Computed properties of Co4Cu5Ni (P2/m)

Co4Cu5Ni was derived from Co4Pt5Ni (P2/m; itself made from CoPt by substitution) by replacing Pt by Cu.

PBEsol: plane-wave DFT (VASP), gave the structure
PET-OMat-S: machine-learned potential, relaxed for itself

Computing times, on virtual CPUs of a shared Intel Xeon server
Method | k-points | One run
PBEsol (VASP) | 7×11×3 | not given
PET-OMat-S | n/a | under 1 s on 1 CPU
PBEsol+DMFT (w2dynamics) | 14×8×4 | 12 min on 16 CPUs
One run is the wall time to compute the 10-atom cell from scratch, at fixed geometry with those k-points, plus any analysis of its bands, orbitals and charges, which differs between methods. DMFT's k-points and times are for primitive cells, which can have fewer atoms, and one run covers its bands and all the iterations of its loop.

The density of states is a broadened average over interpolated bands, and can be 20% or more from the value at the Fermi level itself. The spins were started parallel, and another order may lie lower.

{"space_group": "P2/m (No. 10)", "abc_angstrom": [4.41, 2.434, 10.364], "angles": [90, 101.6, 90], "sites": [["Co", "2m", 0.0879, 0, 0.2976], ["Co", "2m", 0.6984, 0, 0.1011], ["Ni", "1g", 0.5, 0, 0.5], ["Cu", "2n", 0.5905, 0.5, 0.3013], ["Cu", "1f", 0, 0.5, 0.5], ["Cu", "2n", 0.199, 0.5, 0.0993]]}

At 0 K, PET-OMat-S finds no imaginary vibration in a supercell of 80 atoms. In PBEsol it is unstable against its elements.

Property | Method and value
Formation energy (eV/atom) | PBEsol gives 0.162, PET-OMat-S gives 0.154
Spin moment per atom (μB) | PBEsol gives 0.69
Volume per atom (Å³) | PBEsol gives 10.90, PET-OMat-S gives 11.36
Bulk modulus (GPa) | PET-OMat-S gives 170
Density of states at E_F (states/eV per atom) | PBEsol gives 1.10

It has no band gap in PBEsol, and the states at the Fermi level are mainly Co d. Dynamical mean-field theory (PBEsol+DMFT in w2dynamics; U = 7.3 eV and J = 0.88 eV on Co d; U = 8.5 eV and J = 0.93 eV on Ni d) describes the paramagnet at 600 K. Such results depend on U and J. The paramagnet is a metal whose quasiparticles are damped, so its mass enhancement is rough. It has a mass enhancement of 3.3 and unscreened d moments of up to 1.2 μB.